Relaxed structures: RhPt

Films of RhPt with (110) faces were cut to different thicknesses. Each has the bulk's composition, and bare surfaces. The in-plane lattice was held at the bulk's, and all atoms relaxed.

RhPt (I41/amd), relaxed in r2SCAN+SOC:
{"group": "I4_1/amd", "origin": 2, "cell": {"a": 3.867, "c": 7.759}, "sites": [["Pt", "4a", 0, 0.25, 0.875], ["Rh", "4b", 0, 0.25, 0.375]]}

The (110) surface of RhPt (I41/amd), 5.4 Å film, relaxed in r2SCAN:
8
Lattice="4.7449 -0.0009 0 -1.5922 4.4698 0 0 0 17.0795" pbc="T T F"
Pt 1.576 2.234 6.549
Rh 0 0 6.678
Pt 2.372 0 7.69
Rh -0.796 2.235 7.815
Rh 1.576 2.234 9.264
Pt 0 0 9.389
Rh 2.372 0 10.401
Pt -0.796 2.235 10.53

The (110) surface of RhPt (I41/amd), 5.4 Å film, relaxed in PBEsol:
8
Lattice="4.7178 0 0 -1.5822 4.4446 0 0 0 17.0795" pbc="T T F"
Pt 1.568 2.222 6.565
Rh 0 0 6.679
Pt 2.359 0 7.716
Rh -0.791 2.222 7.821
Rh 1.568 2.222 9.259
Pt 0 0 9.364
Rh 2.359 0 10.401
Pt -0.791 2.222 10.515

The (110) surface of RhPt (I41/amd), 5.4 Å film, relaxed in r2SCAN+SOC:
8
Lattice="4.7464 -0.0023 0 -1.5941 4.4707 0 0 0 17.0795" pbc="T T F"
Pt 1.576 2.234 6.568
Rh 0 0 6.667
Pt 2.373 -0.001 7.711
Rh -0.797 2.235 7.802
Rh 1.576 2.234 9.277
Pt 0 0 9.369
Rh 2.373 -0.001 10.412
Pt -0.797 2.235 10.512

The (110) surface of RhPt (I41/amd), 6.8 Å film, relaxed in r2SCAN:
10
Lattice="4.7449 -0.0009 0 -1.5922 4.4698 0 0 0 18.4393" pbc="T T F"
Rh 0 0 6.645
Pt 1.576 2.234 6.61
Pt 2.372 0 7.753
Rh -0.796 2.235 7.82
Pt 0 0 9.22
Rh 1.576 2.234 9.22
Rh 2.372 0 10.619
Pt -0.796 2.235 10.686
Rh 0 0 11.795
Pt 1.576 2.234 11.83

The (110) surface of RhPt (I41/amd), 6.8 Å film, relaxed in PBEsol:
10
Lattice="4.7178 0 0 -1.5822 4.4446 0 0 0 18.4393" pbc="T T F"
Pt 1.568 2.222 6.614
Rh 0 0 6.652
Pt 2.359 0 7.774
Rh -0.791 2.222 7.826
Pt 0 0 9.22
Rh 1.568 2.222 9.22
Rh 2.359 0 10.614
Pt -0.791 2.222 10.665
Rh 0 0 11.788
Pt 1.568 2.222 11.826

The (110) surface of RhPt (I41/amd), 6.8 Å film, relaxed in r2SCAN+SOC:
10
Lattice="4.7464 -0.0023 0 -1.5941 4.4707 0 0 0 18.4393" pbc="T T F"
Rh 0 0 6.643
Pt 1.576 2.234 6.607
Pt 2.373 -0.001 7.762
Rh -0.797 2.235 7.811
Pt 0 0 9.22
Rh 1.576 2.234 9.22
Rh 2.373 -0.001 10.628
Pt -0.797 2.235 10.677
Rh 0 0 11.796
Pt 1.576 2.234 11.832

The (110) surface of RhPt (I41/amd), 8.2 Å film, relaxed in r2SCAN:
12
Lattice="4.7449 -0.0009 0 -1.5922 4.4698 0 0 0 19.7991" pbc="T T F"
Rh 0 0 6.643
Pt 1.576 2.234 6.575
Pt 2.372 0 7.775
Rh -0.796 2.235 7.841
Pt 0 0 9.226
Rh 1.576 2.234 9.224
Rh 2.372 0 10.575
Pt -0.796 2.235 10.573
Rh 0 0 11.958
Pt 1.576 2.234 12.025
Pt 2.372 0 13.224
Rh -0.796 2.235 13.156

The (110) surface of RhPt (I41/amd), 8.2 Å film, relaxed in PBEsol:
12
Lattice="4.7178 0 0 -1.5822 4.4446 0 0 0 19.7991" pbc="T T F"
Rh 0 0 6.649
Pt 1.568 2.222 6.588
Pt 2.359 0 7.794
Rh -0.791 2.222 7.843
Pt 0 0 9.235
Rh 1.568 2.222 9.232
Rh 2.359 0 10.567
Pt -0.791 2.222 10.564
Rh 0 0 11.956
Pt 1.568 2.222 12.005
Pt 2.359 0 13.211
Rh -0.791 2.222 13.15

The (110) surface of RhPt (I41/amd), 8.2 Å film, relaxed in r2SCAN+SOC:
12
Lattice="4.7464 -0.0023 0 -1.5941 4.4707 0 0 0 19.7991" pbc="T T F"
Rh 0 0 6.635
Pt 1.576 2.234 6.58
Pt 2.373 -0.001 7.779
Rh -0.797 2.235 7.836
Pt 0 0 9.224
Rh 1.576 2.234 9.225
Rh 2.373 -0.001 10.574
Pt -0.797 2.235 10.575
Rh 0 0 11.963
Pt 1.576 2.234 12.02
Pt 2.373 -0.001 13.219
Rh -0.797 2.235 13.164

The (110) surface of RhPt (I41/amd), 9.5 Å film, relaxed in r2SCAN:
14
Lattice="4.7449 -0.0009 0 -1.5922 4.4698 0 0 0 21.1589" pbc="T T F"
Pt 1.576 2.234 6.569
Rh 0 0 6.653
Pt 2.372 0 7.752
Rh -0.796 2.235 7.804
Rh 1.576 2.234 9.237
Pt 0 0 9.258
Rh 2.372 0 10.579
Pt -0.796 2.235 10.579
Rh 0 0 11.922
Pt 1.576 2.234 11.901
Pt 2.372 0 13.407
Rh -0.796 2.235 13.355
Rh 1.576 2.234 14.505
Pt 0 0 14.59

The (110) surface of RhPt (I41/amd), 9.5 Å film, relaxed in PBEsol:
14
Lattice="4.7178 0 0 -1.5822 4.4446 0 0 0 21.1589" pbc="T T F"
Pt 1.568 2.222 6.592
Rh 0 0 6.667
Pt 2.359 0 7.784
Rh -0.791 2.222 7.821
Rh 1.568 2.222 9.243
Pt 0 0 9.262
Rh 2.359 0 10.579
Pt -0.791 2.222 10.579
Rh 0 0 11.916
Pt 1.568 2.222 11.896
Rh -0.791 2.222 13.338
Pt 2.359 0 13.375
Rh 1.568 2.222 14.492
Pt 0 0 14.567

The (110) surface of RhPt (I41/amd), 9.5 Å film, relaxed in r2SCAN+SOC:
14
Lattice="4.7464 -0.0023 0 -1.5941 4.4707 0 0 0 21.1589" pbc="T T F"
Rh 0 0 6.644
Pt 1.576 2.234 6.576
Pt 2.373 -0.001 7.761
Rh -0.797 2.235 7.802
Rh 1.576 2.234 9.241
Pt 0 0 9.251
Rh 2.373 -0.001 10.579
Pt -0.797 2.235 10.579
Rh 0 0 11.918
Pt 1.576 2.234 11.908
Pt 2.373 -0.001 13.398
Rh -0.797 2.235 13.357
Rh 1.576 2.234 14.515
Pt 0 0 14.582
